Relaxed structures: Co5Ga6

One point defect at a time was put into Co5Ga6: Ga vacancy (12-fold site); Co-on-Ga antisite (12-fold site). The perfect cell has 33 atoms. Its lattice was held, and the atoms relaxed.

Co5Ga6 (C2/m), relaxed in PBEsol:
{"group": "C2/m", "cell": {"a": 6.86, "b": 12.013, "c": 4.011, "beta": 125.78}, "sites": [["Co", "2a", 0, 0, 0], ["Co", "4g", 0, 0.3253, 0], ["Co", "4h", 0, 0.1617, 0.5], ["Ga", "4i", 0.2326, 0.5, 0.2324], ["Ga", "8j", 0.2405, 0.3388, 0.7405]]}

A neutral Ga vacancy (12-fold site) in Co5Ga6 (C2/m), 33-atom cell, relaxed in PBEsol:
32
Lattice="-4.0105 -5.5651 0 2.0053 2.7825 6.0067 -8.021 5.5651 0" pbc="T T T"
Co -4.016 -5.554 0
Ga -6.027 -3.924 0
Ga -2.013 -1.464 0
Co -8.027 0.01 0
Co -3.974 0.049 0
Ga -6.013 1.416 0
Ga -10.005 1.479 0
Ga -6.012 4.063 0
Ga -4.092 -1.463 1.844
Ga -7.947 -1.455 1.891
Co -10.018 -0.005 1.939
Co -2.005 -0.003 1.935
Ga -8.024 4.128 1.947
Ga -4.017 -4.133 1.956
Co -6.024 0.019 1.951
Ga -8.013 1.443 1.957
Ga -4.014 1.441 1.957
Co -2.018 -2.778 2.076
Co -6.01 2.796 2.08
Co -2.004 2.716 2.157
Co -4.009 -0.067 3.85
Co -8.015 0.014 3.926
Co -0.013 0.004 3.931
Ga -6.019 -1.342 4.049
Ga -6.008 4.226 4.05
Ga -2.012 -1.35 4.051
Ga -5.941 1.328 4.116
Co -8.013 2.777 4.067
Co -4.019 2.802 4.056
Co 0 2.78 4.072
Ga -6.019 6.911 4.06
Ga -2.087 1.32 4.163

A neutral Co-on-Ga antisite (12-fold site) in Co5Ga6 (C2/m), 33-atom cell, spin-polarized, relaxed in PBEsol:
33
Lattice="-4.0105 -5.5651 0 2.0053 2.7825 6.0067 -8.021 5.5651 0" pbc="T T T"
Co -4.018 -5.556 0
Ga -6.03 -3.985 0
Co -6.012 -1.483 0
Ga -2.001 -1.478 0
Co -7.997 -0.007 0
Co -4.022 0.004 0
Ga -6.013 1.449 0
Ga -10.015 1.483 0
Ga -6.026 4.065 0
Ga -4.016 -4.13 1.948
Ga -7.983 -1.455 1.877
Ga -4.047 -1.458 1.875
Co -10.022 -0.007 1.944
Co -2.011 0 1.937
Ga -8.019 1.446 1.939
Ga -4.007 1.442 1.935
Ga -8.023 4.122 1.94
Co -6.014 0.012 1.966
Co -2.014 -2.782 2.092
Co -6.011 2.779 2.105
Co -2.001 2.785 2.112
Co -8.016 -0.003 3.902
Co -4.007 0.002 3.895
Co -0.009 0 3.914
Co -4.009 2.795 4.041
Ga -6.012 -1.341 4.072
Ga -2.01 -1.348 4.058
Ga -5.978 1.327 4.13
Ga -2.042 1.325 4.131
Co -8.017 2.775 4.063
Co -0.005 2.783 4.069
Ga -6.014 4.229 4.067
Ga -6.018 6.904 4.066
